Relaxed structures: PbCdSSe

Films of PbCdSSe with (10-10) faces were cut to different thicknesses. Each has the bulk's composition, and bare surfaces. Indices refer to the conventional cell of the ordered crystal (P63mc). The in-plane lattice was held at the bulk's, and all atoms relaxed.

The (10-10) surface of PbCdSSe (P63mc), 3.6 Å film, relaxed in r2SCAN (VASP):
8
Lattice="4.1391 0 0 0 15.5525 0 0 0 14.1908" pbc="T T F"
Pb 2.07 12.811 6.434
Se 2.07 6.501 6.511
Cd 2.07 9.078 6.845
S 0 10.491 6.924
Cd 0 1.302 7.345
S 2.07 2.715 7.267
Se 0 14.277 7.68
Pb 0 5.035 7.756

The (10-10) surface of PbCdSSe (P63mc), 3.6 Å film, relaxed in PBE (VASP):
8
Lattice="4.1841 0 0 0 15.66 0 0 0 14.1908" pbc="T T F"
Se 2.092 6.553 6.446
Pb 2.092 12.886 6.522
Cd 2.092 9.146 6.835
S 0 10.564 6.928
S 2.092 2.734 7.262
Cd 0 1.316 7.356
Pb 0 5.056 7.669
Se 0 14.383 7.745

The (10-10) surface of PbCdSSe (P63mc), 7.1 Å film, relaxed in r2SCAN (VASP):
16
Lattice="4.1391 0 0 0 15.5525 0 0 0 17.763" pbc="T T F"
Se 2.07 6.562 4.859
Cd 2.07 8.893 5.877
Pb 0 5.168 6.189
S 0 10.205 6.411
Pb 2.07 12.583 7.87
S 2.07 2.85 7.982
Se 0 6.549 8.728
Cd 0 1.623 8.886
Cd 0 9.399 8.877
Se 0 14.325 9.035
S 2.07 10.626 9.781
Pb 2.07 4.807 9.893
S 0 2.429 11.352
Pb 0 12.944 11.574
Cd 2.07 1.117 11.886
Se 2.07 14.339 12.904

The (10-10) surface of PbCdSSe (P63mc), 7.1 Å film, relaxed in PBE (VASP):
16
Lattice="4.1841 0 0 0 15.66 0 0 0 17.763" pbc="T T F"
Se 2.092 6.597 4.818
Cd 2.092 8.952 5.837
Pb 0 5.222 6.193
S 0 10.259 6.4
S 2.092 2.868 7.947
Pb 2.092 12.663 7.873
Se 0 6.592 8.764
Cd 0 1.657 8.869
Cd 0 9.487 8.894
Se 0 14.422 8.999
S 2.092 10.698 9.816
Pb 2.092 4.833 9.89
S 0 2.429 11.363
Pb 0 13.053 11.57
Cd 2.092 1.122 11.926
Se 2.092 14.427 12.945

The (10-10) surface of PbCdSSe (P63mc), 10.7 Å film, relaxed in r2SCAN (VASP):
24
Lattice="4.1391 0 0 0 15.5525 0 0 0 21.3353" pbc="T T F"
Se 2.07 6.602 4.76
Cd 2.07 8.873 5.92
Pb 0 5.152 6.038
S 0 10.183 6.506
S 2.07 2.735 7.85
Pb 2.07 12.662 7.94
Se 0 6.544 8.559
Cd 0 1.63 8.781
Cd 0 9.276 8.916
Se 0 14.381 8.864
Pb 2.07 4.864 9.747
S 2.07 10.412 9.97
S 0 2.636 11.365
Pb 0 12.641 11.588
Cd 2.07 1.5 12.419
Se 2.07 6.605 12.471
Cd 2.07 9.407 12.555
Se 2.07 14.32 12.776
Pb 0 4.885 13.395
S 0 10.511 13.485
S 2.07 2.406 14.829
Pb 2.07 12.929 15.298
Cd 0 1.097 15.416
Se 0 14.379 16.575

The (10-10) surface of PbCdSSe (P63mc), 10.7 Å film, relaxed in PBE (VASP):
24
Lattice="4.1841 0 0 0 15.66 0 0 0 21.3353" pbc="T T F"
Se 2.092 6.64 4.677
Cd 2.092 8.947 5.817
Pb 0 5.216 6.004
S 0 10.25 6.426
S 2.092 2.73 7.841
Pb 2.092 12.727 7.917
Se 0 6.598 8.546
Cd 0 1.623 8.745
Cd 0 9.372 8.865
Se 0 14.447 8.858
Pb 2.092 4.915 9.741
S 2.092 10.493 9.94
S 0 2.663 11.395
Pb 0 12.745 11.594
Cd 2.092 1.542 12.471
Se 2.092 6.616 12.477
Cd 2.092 9.453 12.59
Se 2.092 14.428 12.789
Pb 0 4.897 13.418
S 0 10.56 13.494
S 2.092 2.42 14.909
Pb 2.092 13.046 15.332
Cd 0 1.117 15.519
Se 0 14.47 16.659
